Relaxed structures: AuSe3

In AuSe3, every Au atom was replaced by Cu, Ag or Bi. Each began in the structure of AuSe3, and the atoms and the lattice relaxed within its symmetry.

AuSe3 (P4/mmm), relaxed in PBE+D3(BJ) (VASP):
{"group": "P4/mmm", "cell": {"a": 2.781, "c": 11.121}, "sites": [["Au", "1a", 0, 0, 0], ["Se", "1b", 0, 0, 0.5], ["Se", "2g", 0, 0, 0.2268]]}

AuSe3 (P4/mmm), relaxed in LDA (GPAW):
{"group": "P4/mmm", "cell": {"a": 2.755, "c": 10.989}, "sites": [["Au", "1a", 0, 0, 0], ["Se", "1b", 0, 0, 0.5], ["Se", "2g", 0, 0, 0.2278]]}

AuSe3 (P4/mmm), relaxed in PBE+D4 (CP2K):
{"group": "P4/mmm", "cell": {"a": 2.782, "c": 11.138}, "sites": [["Au", "1a", 0, 0, 0], ["Se", "1b", 0, 0, 0.5], ["Se", "2g", 0, 0, 0.2275]]}

CuSe3 (P4/mmm), relaxed in LDA (GPAW):
{"group": "P4/mmm", "cell": {"a": 2.698, "c": 11.074}, "sites": [["Cu", "1a", 0, 0, 0], ["Se", "1b", 0, 0, 0.5], ["Se", "2g", 0, 0, 0.2054]]}

CuSe3 (P4/mmm), relaxed in PBE+D4 (CP2K):
{"group": "P4/mmm", "cell": {"a": 2.733, "c": 11.197}, "sites": [["Cu", "1a", 0, 0, 0], ["Se", "1b", 0, 0, 0.5], ["Se", "2g", 0, 0, 0.2073]]}

AgSe3 (P4/mmm), relaxed in LDA (GPAW):
{"group": "P4/mmm", "cell": {"a": 2.746, "c": 11.003}, "sites": [["Ag", "1a", 0, 0, 0], ["Se", "1b", 0, 0, 0.5], ["Se", "2g", 0, 0, 0.228]]}

AgSe3 (P4/mmm), relaxed in PBE+D4 (CP2K):
{"group": "P4/mmm", "cell": {"a": 2.784, "c": 11.156}, "sites": [["Ag", "1a", 0, 0, 0], ["Se", "1b", 0, 0, 0.5], ["Se", "2g", 0, 0, 0.2303]]}

BiSe3 (P4/mmm), relaxed in LDA (GPAW):
{"group": "P4/mmm", "cell": {"a": 2.96, "c": 11.229}, "sites": [["Bi", "1a", 0, 0, 0], ["Se", "1b", 0, 0, 0.5], ["Se", "2g", 0, 0, 0.264]]}

BiSe3 (P4/mmm), relaxed in PBE+D4 (CP2K):
{"group": "P4/mmm", "cell": {"a": 2.994, "c": 11.403}, "sites": [["Bi", "1a", 0, 0, 0], ["Se", "1b", 0, 0, 0.5], ["Se", "2g", 0, 0, 0.2626]]}

BiSe3 (P4/mmm), held on the lattice of AuSe3, relaxed in PBE+D3(BJ) (VASP):
{"group": "P4/mmm", "cell": {"a": 2.781, "c": 11.121}, "sites": [["Bi", "1a", 0, 0, 0], ["Se", "1b", 0, 0, 0.5], ["Se", "2g", 0, 0, 0.2606]]}

BiSe3 (P4/mmm), held on the lattice of AuSe3, relaxed in LDA (GPAW):
{"group": "P4/mmm", "cell": {"a": 2.755, "c": 10.991}, "sites": [["Bi", "1a", 0, 0, 0], ["Se", "1b", 0, 0, 0.5], ["Se", "2g", 0, 0, 0.2608]]}

BiSe3 (P4/mmm), held on the lattice of AuSe3, relaxed in PBE+D4 (CP2K):
{"group": "P4/mmm", "cell": {"a": 2.782, "c": 11.138}, "sites": [["Bi", "1a", 0, 0, 0], ["Se", "1b", 0, 0, 0.5], ["Se", "2g", 0, 0, 0.2597]]}
